Relaxed structures: Mn16SnGe

A uniaxial stress strained Mn16SnGe along [010]. Positive strain is tensile. Indices refer to the conventional cell of the ordered crystal (C2/m). On the tetragonal axes of the simpler crystal in which Ge and Sn aren't told apart, [010] is of the type <100>. The atoms and the rest of the lattice relaxed, so that the only stress is the imposed one.

Mn16SnGe (C2/m), +1.2% uniaxial strain along [010], relaxed in r2SCAN:
{"group": "C2/m", "cell": {"a": 8.318, "b": 7.647, "c": 7.018, "beta": 114.84}, "sites": [["Ge", "2a", 0, 0, 0], ["Mn", "4g", 0, 0.3395, 0], ["Mn", "4h", 0, 0.3541, 0.5], ["Mn", "4i", 0.1493, 0.5, 0.3156], ["Mn", "4i", 0.159, 0.5, 0.8377], ["Mn", "8j", 0.1766, 0.18, 0.8453], ["Mn", "8j", 0.1863, 0.1867, 0.3376], ["Sn", "2c", 0, 0, 0.5]]}

Mn16SnGe (C2/m), +1.2% uniaxial strain along [010], relaxed in PBEsol:
{"group": "C2/m", "cell": {"a": 8.286, "b": 7.619, "c": 7.001, "beta": 114.87}, "sites": [["Ge", "2a", 0, 0, 0], ["Mn", "4g", 0, 0.3406, 0], ["Mn", "4h", 0, 0.353, 0.5], ["Mn", "4i", 0.1496, 0.5, 0.3173], ["Mn", "4i", 0.1591, 0.5, 0.8359], ["Mn", "8j", 0.1762, 0.1797, 0.8448], ["Mn", "8j", 0.1847, 0.1857, 0.3371], ["Sn", "2c", 0, 0, 0.5]]}

Mn16SnGe (C2/m), +1.2% uniaxial strain along [010], relaxed in HSE06:
{"group": "C2/m", "cell": {"a": 8.266, "b": 7.591, "c": 6.978, "beta": 114.92}, "sites": [["Ge", "2a", 0, 0, 0], ["Mn", "4g", 0, 0.3369, 0], ["Mn", "4h", 0, 0.3558, 0.5], ["Mn", "4i", 0.1486, 0.5, 0.3142], ["Mn", "4i", 0.1593, 0.5, 0.8414], ["Mn", "8j", 0.178, 0.1808, 0.8456], ["Mn", "8j", 0.189, 0.1884, 0.3384], ["Sn", "2c", 0, 0, 0.5]]}

Mn16SnGe (C2/m), +2.4% uniaxial strain along [010], relaxed in r2SCAN:
{"group": "C2/m", "cell": {"a": 8.309, "b": 7.737, "c": 6.959, "beta": 114.64}, "sites": [["Ge", "2a", 0, 0, 0], ["Mn", "4g", 0, 0.3391, 0], ["Mn", "4h", 0, 0.3557, 0.5], ["Mn", "4i", 0.1501, 0.5, 0.3137], ["Mn", "4i", 0.1605, 0.5, 0.841], ["Mn", "8j", 0.175, 0.1808, 0.8449], ["Mn", "8j", 0.1866, 0.1877, 0.3372], ["Sn", "2c", 0, 0, 0.5]]}

Mn16SnGe (C2/m), +2.4% uniaxial strain along [010], relaxed in PBEsol:
{"group": "C2/m", "cell": {"a": 8.271, "b": 7.709, "c": 6.951, "beta": 114.73}, "sites": [["Ge", "2a", 0, 0, 0], ["Mn", "4g", 0, 0.3409, 0], ["Mn", "4h", 0, 0.3544, 0.5], ["Mn", "4i", 0.1504, 0.5, 0.3161], ["Mn", "4i", 0.1604, 0.5, 0.838], ["Mn", "8j", 0.1748, 0.1806, 0.8445], ["Mn", "8j", 0.1846, 0.1871, 0.3367], ["Sn", "2c", 0, 0, 0.5]]}

Mn16SnGe (C2/m), +2.4% uniaxial strain along [010], relaxed in HSE06:
{"group": "C2/m", "cell": {"a": 8.273, "b": 7.681, "c": 6.88, "beta": 114.54}, "sites": [["Ge", "2a", 0, 0, 0], ["Mn", "4g", 0, 0.3345, 0], ["Mn", "4h", 0, 0.3595, 0.5], ["Mn", "4i", 0.1494, 0.5, 0.3092], ["Mn", "4i", 0.1627, 0.5, 0.85], ["Mn", "8j", 0.1744, 0.1813, 0.845], ["Mn", "8j", 0.1912, 0.1895, 0.3374], ["Sn", "2c", 0, 0, 0.5]]}

Mn16SnGe (C2/m), +3.6% uniaxial strain along [010], relaxed in r2SCAN:
{"group": "C2/m", "cell": {"a": 8.301, "b": 7.828, "c": 6.901, "beta": 114.45}, "sites": [["Ge", "2a", 0, 0, 0], ["Mn", "4g", 0, 0.3388, 0], ["Mn", "4h", 0, 0.3576, 0.5], ["Mn", "4i", 0.1511, 0.5, 0.3119], ["Mn", "4i", 0.162, 0.5, 0.8442], ["Mn", "8j", 0.1733, 0.1817, 0.8447], ["Mn", "8j", 0.187, 0.1888, 0.3368], ["Sn", "2c", 0, 0, 0.5]]}

Mn16SnGe (C2/m), +3.6% uniaxial strain along [010], relaxed in PBEsol:
{"group": "C2/m", "cell": {"a": 8.257, "b": 7.799, "c": 6.904, "beta": 114.59}, "sites": [["Ge", "2a", 0, 0, 0], ["Mn", "4g", 0, 0.3414, 0], ["Mn", "4h", 0, 0.3558, 0.5], ["Mn", "4i", 0.1511, 0.5, 0.3153], ["Mn", "4i", 0.1617, 0.5, 0.8398], ["Mn", "8j", 0.1734, 0.1816, 0.8443], ["Mn", "8j", 0.1845, 0.1884, 0.3363], ["Sn", "2c", 0, 0, 0.5]]}

Mn16SnGe (C2/m), +3.6% uniaxial strain along [010], relaxed in HSE06:
{"group": "C2/m", "cell": {"a": 8.266, "b": 7.771, "c": 6.817, "beta": 114.3}, "sites": [["Ge", "2a", 0, 0, 0], ["Mn", "4g", 0, 0.3337, 0], ["Mn", "4h", 0, 0.3614, 0.5], ["Mn", "4i", 0.1503, 0.5, 0.3065], ["Mn", "4i", 0.1647, 0.5, 0.8543], ["Mn", "8j", 0.1724, 0.1821, 0.8442], ["Mn", "8j", 0.1919, 0.1904, 0.3367], ["Sn", "2c", 0, 0, 0.5]]}

Mn16SnGe (C2/m), +3.6% uniaxial strain along [010], other dimensions held, relaxed in r2SCAN:
{"group": "C2/m", "cell": {"a": 8.332, "b": 7.828, "c": 7.07, "beta": 115.0}, "sites": [["Ge", "2a", 0, 0, 0], ["Mn", "4g", 0, 0.3408, 0], ["Mn", "4h", 0, 0.3574, 0.5], ["Mn", "4i", 0.1496, 0.5, 0.3133], ["Mn", "4i", 0.1608, 0.5, 0.8415], ["Mn", "8j", 0.1752, 0.1824, 0.8448], ["Mn", "8j", 0.1868, 0.1902, 0.3376], ["Sn", "2c", 0, 0, 0.5]]}

Mn16SnGe (C2/m), +3.6% uniaxial strain along [010], other dimensions held, relaxed in PBEsol:
{"group": "C2/m", "cell": {"a": 8.302, "b": 7.799, "c": 7.047, "beta": 115.0}, "sites": [["Ge", "2a", 0, 0, 0], ["Mn", "4g", 0, 0.3427, 0], ["Mn", "4h", 0, 0.3557, 0.5], ["Mn", "4i", 0.1499, 0.5, 0.3162], ["Mn", "4i", 0.1607, 0.5, 0.8379], ["Mn", "8j", 0.175, 0.1822, 0.8444], ["Mn", "8j", 0.1847, 0.1894, 0.3371], ["Sn", "2c", 0, 0, 0.5]]}

Mn16SnGe (C2/m), +3.6% uniaxial strain along [010], other dimensions held, relaxed in HSE06:
{"group": "C2/m", "cell": {"a": 8.277, "b": 7.771, "c": 7.032, "beta": 115.1}, "sites": [["Ge", "2a", 0, 0, 0], ["Mn", "4g", 0, 0.3369, 0], ["Mn", "4h", 0, 0.3598, 0.5], ["Mn", "4i", 0.1491, 0.5, 0.3113], ["Mn", "4i", 0.1614, 0.5, 0.8464], ["Mn", "8j", 0.176, 0.1827, 0.8453], ["Mn", "8j", 0.1904, 0.1916, 0.338], ["Sn", "2c", 0, 0, 0.5]]}
